Relaxed structures: Cd2SeTe

Films of Cd2SeTe with (11-20) faces were cut to different thicknesses. Each has the bulk's composition, and bare surfaces. The in-plane lattice was held at the bulk's, and all atoms relaxed.

The (11-20) surface of Cd2SeTe (P3m1), 11.1 Å film, relaxed in PBEsol:
20
Lattice="7.272 0 0 0 7.696 0 0 0 21.895" pbc="T T F"
Te 2.712 3.662 6.156
Se 6.383 6.48 6.527
Cd 3.928 5.944 7.001
Cd 0.235 4.257 7.159
Cd 3.648 2.657 8.582
Te 2.641 0.034 8.669
Cd 7.073 7.692 8.737
Se 6.304 2.574 8.776
Te 2.658 3.84 10.948
Cd 7.091 3.878 10.948
Se 6.288 6.432 10.948
Cd 3.633 6.471 10.948
Se 6.304 2.574 13.119
Te 2.641 0.034 13.226
Cd 7.073 7.692 13.158
Cd 3.648 2.657 13.313
Cd 0.235 4.257 14.736
Cd 3.928 5.944 14.894
Se 6.383 6.48 15.368
Te 2.712 3.662 15.739

The (11-20) surface of Cd2SeTe (P3m1), 13.3 Å film, relaxed in PBEsol:
24
Lattice="7.272 0 0 0 7.696 0 0 0 24.1188" pbc="T T F"
Te 2.715 3.683 6.098
Se 6.387 6.458 6.563
Cd 3.926 5.936 7.038
Cd 0.257 4.234 7.178
Cd 3.68 2.632 8.486
Te 2.661 0.029 8.722
Se 6.32 2.57 8.808
Cd 7.092 7.694 8.751
Te 2.658 3.86 10.821
Cd 7.109 3.88 11
Se 6.303 6.428 10.968
Cd 3.656 6.466 11.019
Cd 7.109 0.032 13.119
Cd 3.656 2.618 13.1
Se 6.303 2.58 13.15
Te 2.658 0.012 13.298
Se 6.32 6.418 15.311
Cd 7.092 3.846 15.368
Te 2.661 3.877 15.397
Cd 3.68 6.48 15.632
Cd 0.257 0.386 16.941
Cd 3.926 2.088 17.081
Se 6.387 2.61 17.556
Te 2.715 7.531 18.02
